Relaxed structures: AsGaSe2Te

In AsGaSe2Te, every Ga atom was replaced by Sc, In or Bi. Each began in the structure of AsGaSe2Te, and the atoms and the lattice relaxed within its symmetry.

AsScSe2Te (R3m), relaxed in r2SCAN+D3(BJ) (VASP):
{"group": "R3m", "cell": {"a": 3.885, "c": 28.517}, "sites": [["As", "3a", 0, 0, 0.3921], ["Sc", "3a", 0, 0, 0.6029], ["Se", "3a", 0, 0, 0.7727], ["Se", "3a", 0, 0, 0.9936], ["Te", "3a", 0, 0, 0.2096]]}

AsScSe2Te (R3m), relaxed in PBE+D3(BJ) (VASP):
{"group": "R3m", "cell": {"a": 3.86, "c": 27.939}, "sites": [["As", "3a", 0, 0, 0.6068], ["Sc", "3a", 0, 0, 0.3981], ["Se", "3a", 0, 0, 0.0066], ["Se", "3a", 0, 0, 0.2242], ["Te", "3a", 0, 0, 0.7934]]}

AsBiSe2Te (R3m), relaxed in r2SCAN+D3(BJ) (VASP):
{"group": "R3m", "cell": {"a": 4.033, "c": 29.321}, "sites": [["As", "3a", 0, 0, 0.3919], ["Bi", "3a", 0, 0, 0.6016], ["Se", "3a", 0, 0, 0.0029], ["Se", "3a", 0, 0, 0.7704], ["Te", "3a", 0, 0, 0.204]]}

AsBiSe2Te (R3m), relaxed in PBE+D3(BJ) (VASP):
{"group": "R3m", "cell": {"a": 4.031, "c": 28.345}, "sites": [["As", "3a", 0, 0, 0.3936], ["Bi", "3a", 0, 0, 0.5999], ["Se", "3a", 0, 0, 0.0036], ["Se", "3a", 0, 0, 0.7744], ["Te", "3a", 0, 0, 0.1994]]}
